Relaxed structures: CoCuSn2

Biaxial strain was applied to CoCuSn2 in the (11-20) plane. Positive strain is tensile. The atoms and the rest of the lattice relaxed, so that the only stress is the imposed one.

CoCuSn2 (P-3m1), -0.5% biaxial strain in the (11-20) plane, relaxed in r2SCAN (VASP):
{"group": "C2/m", "cell": {"a": 6.89, "b": 4.02, "c": 5.061, "beta": 90.0}, "sites": [["Co", "2a", 0, 0, 0], ["Cu", "2c", 0, 0, 0.5], ["Sn", "4i", 0.1652, 0.5, 0.7726]]}

CoCuSn2 (P-3m1), -0.5% biaxial strain in the (11-20) plane, relaxed in PBEsol (GPAW):
{"group": "C2/m", "cell": {"a": 6.845, "b": 3.994, "c": 5.029, "beta": 90.0}, "sites": [["Co", "2a", 0, 0, 0], ["Cu", "2c", 0, 0, 0.5], ["Sn", "4i", 0.1652, 0.5, 0.7711]]}

CoCuSn2 (P-3m1), -1% biaxial strain in the (11-20) plane, relaxed in r2SCAN (VASP):
{"group": "C2/m", "cell": {"a": 6.855, "b": 4.042, "c": 5.036, "beta": 90.0}, "sites": [["Co", "2a", 0, 0, 0], ["Cu", "2c", 0, 0, 0.5], ["Sn", "4i", 0.1638, 0.5, 0.7724]]}

CoCuSn2 (P-3m1), -1% biaxial strain in the (11-20) plane, relaxed in PBEsol (GPAW):
{"group": "C2/m", "cell": {"a": 6.811, "b": 4.016, "c": 5.004, "beta": 90.0}, "sites": [["Co", "2a", 0, 0, 0], ["Cu", "2c", 0, 0, 0.5], ["Sn", "4i", 0.1638, 0.5, 0.7709]]}

CoCuSn2 (P-3m1), -1.5% biaxial strain in the (11-20) plane, relaxed in r2SCAN (VASP):
{"group": "C2/m", "cell": {"a": 6.82, "b": 4.063, "c": 5.01, "beta": 90.0}, "sites": [["Co", "2a", 0, 0, 0], ["Cu", "2c", 0, 0, 0.5], ["Sn", "4i", 0.1623, 0.5, 0.7722]]}

CoCuSn2 (P-3m1), -1.5% biaxial strain in the (11-20) plane, relaxed in PBEsol (GPAW):
{"group": "C2/m", "cell": {"a": 6.776, "b": 4.038, "c": 4.978, "beta": 90.0}, "sites": [["Co", "2a", 0, 0, 0], ["Cu", "2c", 0, 0, 0.5], ["Sn", "4i", 0.1624, 0.5, 0.7707]]}

CoCuSn2 (P-3m1), -1.5% biaxial strain in the (11-20) plane, other dimensions held, relaxed in r2SCAN (VASP):
{"group": "C2/m", "cell": {"a": 6.82, "b": 3.998, "c": 5.01, "beta": 90.0}, "sites": [["Co", "2a", 0, 0, 0], ["Cu", "2c", 0, 0, 0.5], ["Sn", "4i", 0.1645, 0.5, 0.771]]}

CoCuSn2 (P-3m1), -1.5% biaxial strain in the (11-20) plane, other dimensions held, relaxed in PBEsol (GPAW):
{"group": "C2/m", "cell": {"a": 6.776, "b": 3.972, "c": 4.978, "beta": 90.0}, "sites": [["Co", "2a", 0, 0, 0], ["Cu", "2c", 0, 0, 0.5], ["Sn", "4i", 0.1646, 0.5, 0.7697]]}
